Relaxed structures: SrZn2Sb2

Films of SrZn2Sb2 with (10-11) faces were cut to different thicknesses. Each has the bulk's composition, and bare surfaces. The in-plane lattice was held at the bulk's, and all atoms relaxed.

The (10-11) surface of SrZn2Sb2 (P-3m1), 6.9 Å film, relaxed in PBEsol (VASP):
10
Lattice="4.4809 0 0 -2.2405 8.5422 0 0 0 19.198" pbc="T T F"
Sb 0 7.459 6.184
Zn 2.24 7.64 7.643
Sr 2.24 1.579 8.064
Zn 0 5.75 8.091
Sb 2.24 4.766 9.121
Sb 0 0.524 10.077
Sr 0 3.711 11.134
Zn 0 8.082 11.107
Zn 2.24 6.192 11.555
Sb 0 6.373 13.014

The (10-11) surface of SrZn2Sb2 (P-3m1), 10.4 Å film, relaxed in PBEsol (VASP):
15
Lattice="4.4809 0 0 -2.2405 8.5422 0 0 0 22.6549" pbc="T T F"
Sb 0 7.407 6.216
Zn 2.24 7.513 7.661
Sr 2.24 1.544 8.042
Zn 0 5.651 8.095
Sb 2.24 4.645 9.125
Sb 0 0.432 10.048
Zn 2.24 6.437 11.116
Sr 0 3.527 11.327
Zn 2.24 0.617 11.539
Sb 0 6.622 12.606
Sb 2.24 2.408 13.53
Zn 0 1.402 14.56
Sr 2.24 5.509 14.613
Zn 0 8.082 14.994
Sb 2.24 8.188 16.439

The (10-11) surface of SrZn2Sb2 (P-3m1), 13.8 Å film, relaxed in PBEsol (VASP):
20
Lattice="4.4809 0 0 -2.2405 8.5422 0 0 0 26.1117" pbc="T T F"
Sb 0 7.391 6.221
Zn 2.24 7.501 7.666
Sr 2.24 1.525 8.056
Zn 0 5.639 8.103
Sb 2.24 4.639 9.135
Sb 0 0.403 10.055
Zn 2.24 6.405 11.165
Sr 0 3.501 11.299
Zn 2.24 0.46 11.544
Sb 0 6.482 12.652
Sb 2.24 2.334 13.46
Zn 0 8.357 14.568
Sr 2.24 5.315 14.813
Zn 0 2.412 14.947
Sb 2.24 8.413 16.056
Sb 0 4.177 16.977
Zn 2.24 3.177 18.008
Sr 0 7.292 18.056
Zn 0 1.316 18.446
Sb 2.24 1.425 19.891
